Relaxed structures: BiSb3Se4Te2

In a sheet of BiSb3Se4Te2, a fraction x of the Se atoms was replaced by S. Every composition used one cell of 10 atoms with 4 of these sites, and the atoms and the in-plane lattice relaxed.

A sheet of BiSb3Se3STe2, relaxed in PBE (GPAW):
10
Lattice="4.1406 0 0 0 7.2109 0 0 0 20.2052" pbc="T T F"
Se 2.07 1.208 6.468
Se 0 4.797 6.525
Sb 0 2.423 7.878
Sb 2.07 5.976 8.122
Te 2.07 3.581 10.049
Te 0 0.026 10.11
Bi 0 4.821 12.143
Sb 2.07 1.195 12.31
S 0 2.311 13.568
Se 2.07 6.11 13.762

A sheet of BiSb3Se2S2Te2, relaxed in PBE (GPAW):
10
Lattice="4.1168 0 0 0 7.1612 0 0 0 20.1567" pbc="T T F"
Se 0 4.764 6.462
S 2.058 1.197 6.612
Sb 0 2.374 7.861
Sb 2.058 5.969 8.032
Te 2.058 3.56 9.991
Te 0 0.026 10.072
Bi 0 4.779 12.123
Sb 2.058 1.193 12.253
S 0 2.301 13.547
Se 2.058 6.062 13.74

A sheet of BiSb3SeS3Te2, relaxed in PBE (GPAW):
10
Lattice="4.0909 0 0 0 7.1938 0 0 0 20.1083" pbc="T T F"
S 2.045 1.319 6.468
S 0 4.729 6.614
Sb 0 2.407 7.677
Sb 2.045 5.885 8.078
Te 0 0.034 9.998
Te 2.045 3.578 9.981
Bi 0 4.862 12.009
Sb 2.045 1.121 12.332
S 2.045 6.123 13.547
Se 0 2.313 13.746

A sheet of BiSb3S4Te2, relaxed in PBE (GPAW):
10
Lattice="4.062 0 0 0 7.162 0 0 0 20.0598" pbc="T T F"
S 2.031 1.301 6.431
S 0 4.7 6.585
Sb 0 2.391 7.654
Sb 2.031 5.857 8.073
Te 0 0.029 10.006
Te 2.031 3.558 9.972
Bi 0 4.842 12.019
Sb 2.031 1.153 12.339
S 0 2.28 13.576
S 2.031 6.119 13.556
